Relaxed structures: SnSb2Te4

In SnSb2Te4, one Sn atom in 4 was replaced by Nb or Ir. All runs used one cell of 28 atoms, in which the atoms and the lattice relaxed.

Nb substituting for Sn in SnSb2Te4 (R-3m), 1 in 4, spin-polarized, relaxed in r2SCAN+rVV10:
{"group": "R-3m", "cell": {"a": 8.652, "c": 41.722}, "sites": [["Nb", "3a", 0, 0, 0], ["Sb", "6c", 0, 0, 0.4267], ["Sb", "18h", 0.0036, 0.5018, 0.5763], ["Sn", "9e", 0, 0.5, 0], ["Te", "6c", 0, 0, 0.131], ["Te", "6c", 0, 0, 0.2888], ["Te", "18h", 0.0038, 0.5019, 0.1306], ["Te", "18h", 0.0192, 0.5096, 0.7084]]}

Nb substituting for Sn in SnSb2Te4 (R-3m), 1 in 4, spin-polarized, relaxed in rVV10:
{"group": "R-3m", "cell": {"a": 8.878, "c": 41.398}, "sites": [["Nb", "3a", 0, 0, 0], ["Sb", "6c", 0, 0, 0.4288], ["Sb", "18h", 0.0029, 0.5015, 0.574], ["Sn", "9e", 0, 0.5, 0], ["Te", "6c", 0, 0, 0.1342], ["Te", "6c", 0, 0, 0.2874], ["Te", "18h", 0.0042, 0.5021, 0.1334], ["Te", "18h", 0.0242, 0.5121, 0.7088]]}

Ir substituting for Sn in SnSb2Te4 (R-3m), 1 in 4, relaxed in r2SCAN+rVV10:
{"group": "R-3m", "cell": {"a": 8.642, "c": 41.117}, "sites": [["Ir", "3a", 0, 0, 0], ["Sb", "6c", 0, 0, 0.4253], ["Sb", "18h", 0.0057, 0.5029, 0.5762], ["Sn", "9e", 0, 0.5, 0], ["Te", "6c", 0, 0, 0.133], ["Te", "6c", 0, 0, 0.2884], ["Te", "18h", 0.0074, 0.5037, 0.1307], ["Te", "18h", 0.0382, 0.5191, 0.7057]]}

Ir substituting for Sn in SnSb2Te4 (R-3m), 1 in 4, relaxed in rVV10:
{"group": "R-3m", "cell": {"a": 8.862, "c": 41.008}, "sites": [["Ir", "3a", 0, 0, 0], ["Sb", "6c", 0, 0, 0.4271], ["Sb", "18h", 0.0051, 0.5026, 0.5743], ["Sn", "9e", 0, 0.5, 0], ["Te", "6c", 0, 0, 0.1356], ["Te", "6c", 0, 0, 0.2873], ["Te", "18h", 0.0074, 0.5037, 0.1332], ["Te", "18h", 0.04, 0.52, 0.7065]]}
